Computed properties of Pt2NiCd (C2/m)

The starting structure is that of PtAu (R-3m), with Au replaced by equal parts of Ni and Cd in one ordered arrangement.

Method
VASP relaxed the cell in LDA, with PBE PAW potentials (Ni, Cd, Pt), a 450 eV cutoff, Gaussian smearing of 0.1 eV. A copy was also relaxed with the machine-learned potential PET-OMat-S.

Computing times, on virtual CPUs of a shared server
Method | k-points | One run
LDA (VASP) | 15×15×8 | 2.5 min on 2 CPUs
r2SCAN (VASP) | 15×15×8 | 9.5 min on 8 CPUs
PET-OMat-S | n/a | under 1 s on 1 CPU
One run is the wall time to compute the 4-atom cell from scratch, at fixed geometry with those k-points, plus any analysis of its bands, orbitals and charges, which differs between methods.

The density of states is a broadened average over interpolated bands, and can be 20% or more from the value at the Fermi level itself. The properties listed below are for a state with no moment on Ni. The Fermi velocity is from interpolated bands, which at times puts it 10 to 20% too low.

Structure
The crystal is monoclinic (C2/m). Its primitive cell in POSCAR format:
Pt2NiCd
1.0
4.527 -1.3852 -0.1106
4.527 1.3852 -0.1106
-0.8857 0 4.6312
Ni Cd Pt
1 1 2
Direct
0.5 0.5 0.5
0 0 0
0.7585 0.7585 0.2625
0.2415 0.2415 0.7375

Stability
At 0 K, PET-OMat-S finds no imaginary vibration in a supercell of 32 atoms.

Properties
Property | LDA | PET-OMat-S
Formation energy (eV/atom) | −0.115 | −0.121
Volume per atom (Å³) | 14.45 | 15.40
Bulk modulus (GPa) | n/a | 173
Density of states at E_F (states/eV per atom) | 0.97 | n/a
Mean Fermi velocity (10⁵ m/s) | 3.4 | n/a

It has no band gap in LDA, and the states at the Fermi level are mainly Ni d and Pt d.